Crystal record: AgCuGa2S2Te2 (C2)

AgCuGa2S2Te2 was built from AgCuGa2Se2Te2 (C2) by replacing Se by S.

Our DFT code relaxed the cell in HSE06, with our DFT code's soft PAW datasets, plane waves to 420 eV, Gaussian smearing of 0.02 eV, and energies, forces and stresses corrected to twice the k-points along each axis by r2SCAN's change. That geometry also served for optB88-vdW+U (VASP; U = 7 eV on Cu d). A copy was also relaxed with r2SCAN (our DFT code).

Computing times, on virtual CPUs of a shared AMD EPYC server
Method | k-points | One run
HSE06 (our DFT code) | 4×4×4 | 2.2 min on 2 CPUs
r2SCAN (our DFT code) | 5×5×6 | 2.6 min on 1 CPU
optB88-vdW+U (VASP) | 5×5×6 | not given
MS2 (GPAW) | 5×5×6 | not given
HISS (our DFT code) | 3×3×3 | 1.7 min on 1 CPU
One run is the wall time to compute the 8-atom cell from scratch, at fixed geometry with those k-points, plus any analysis of its bands, orbitals and charges, which differs between methods. Semilocal runs correct the energies, forces and stresses of HSE06 (our DFT code) and HISS (our DFT code) for a coarse k-mesh, and a single run's time leaves them out.

Spin-orbit coupling is left out of the properties listed below, though the crystal holds Te. The formation energy's elemental references include the S8 molecule.

data_AgCuGa2S2Te2
_symmetry_space_group_name_H-M 'C2'
_symmetry_Int_Tables_number 5
_cell_length_a 8.266
_cell_length_b 11.305
_cell_length_c 5.785
_cell_angle_alpha 90
_cell_angle_beta 133.49
_cell_angle_gamma 90
loop_
_atom_site_label
_atom_site_fract_x
_atom_site_fract_y
_atom_site_fract_z
Cu1 0 0.7835 0.5
Ga1 0 0.4973 0
Ga2 0 0.2679 0.5
S1 0.2168 0.3785 0.4523
Ag1 0 0.9814 0
Te1 0.2612 0.1403 0.0149

Property | HSE06 | r2SCAN | optB88-vdW+U
Band gap (eV) | 1.37 | 0.77 | 0.57
Formation energy (eV/atom) | −0.494 | −0.457 | n/a
Volume per atom (Å³) | 24.51 | 24.19 | n/a
Harmonic-mean electron mass (m_e) | n/a | 0.119 | 0.093
Harmonic-mean hole mass (m_e) | n/a | 0.25 | 0.20

In HSE06 the gap is direct. The hybrid HISS in our DFT code disagrees on the band gap, giving 1.88 eV.

At 0 K, HSE06 finds no imaginary vibration at the zone centre.